Monoclinic Pd2NiIr5Si8 from first principles

Pd2NiIr5Si8 was built from PdNi3Si4 (Pm; itself made from NiSi by substitution) by replacing 83.3% of the Ni by Ir in an ordered pattern.

Structure relaxed by PBEsol in a DFT program. Relaxed separately: the machine-learned potential MACE-MPA-0.

Computing times, on virtual CPUs of a shared Intel Xeon (Granite Rapids) server
Method | k-points | One run
PBEsol | 6×6×6 | 3.5 min on 2 CPUs
r2SCAN | 6×6×6 | 2.1 min on 4 CPUs
MACE-MPA-0 | n/a | under 1 s on 1 CPU
One run is the wall time to compute the 16-atom cell from scratch, at fixed geometry with those k-points, plus any analysis of its bands, orbitals and charges, which differs between methods.

The density of states is a broadened average over interpolated bands, and can be 20% or more from the value at the Fermi level itself. The properties listed below are for a state with no moment on Ni.

The crystal is monoclinic (Cm). Its primitive cell in extended XYZ format, in Å:
16
Lattice="0.0277 3.3931 5.4067 -0.0277 3.3931 -5.4067 -6.0835 -3.3931 -0.0014" pbc="T T T"
Si -2.562 1.706 0.949
Si -2.59 1.687 -4.458
Si -3.512 3.393 -0.9
Si -3.419 0 -0.965
Si -0.486 5.079 -1.686
Si -0.486 1.707 -1.686
Si -5.703 0 1.681
Si -5.637 0 -3.756
Ir -1.804 3.393 -2.637
Ir -1.811 3.393 2.614
Ir -1.194 0 -0.018
Ir -4.896 1.576 0.015
Ir -4.896 -1.576 0.015
Ni -1.263 3.393 -0.016
Pd -4.218 1.679 2.715
Pd -4.246 1.714 -2.692

At 0 K, MACE-MPA-0 finds no imaginary vibration at the zone centre. Its PBEsol energy of mixing from PdNi3Si4 and PdIr3Si4 in the Pm structure is −21 meV/atom.

Method | Formation energy (eV/atom) | Volume per atom (Å³) | Bulk modulus (GPa) | Density of states within 0.4 eV of E_F (states/eV per atom)
PBEsol | −0.731 | 13.95 | n/a | 0.17
MACE-MPA-0 | −0.656 | 14.33 | 184 | n/a

It has no band gap in PBEsol.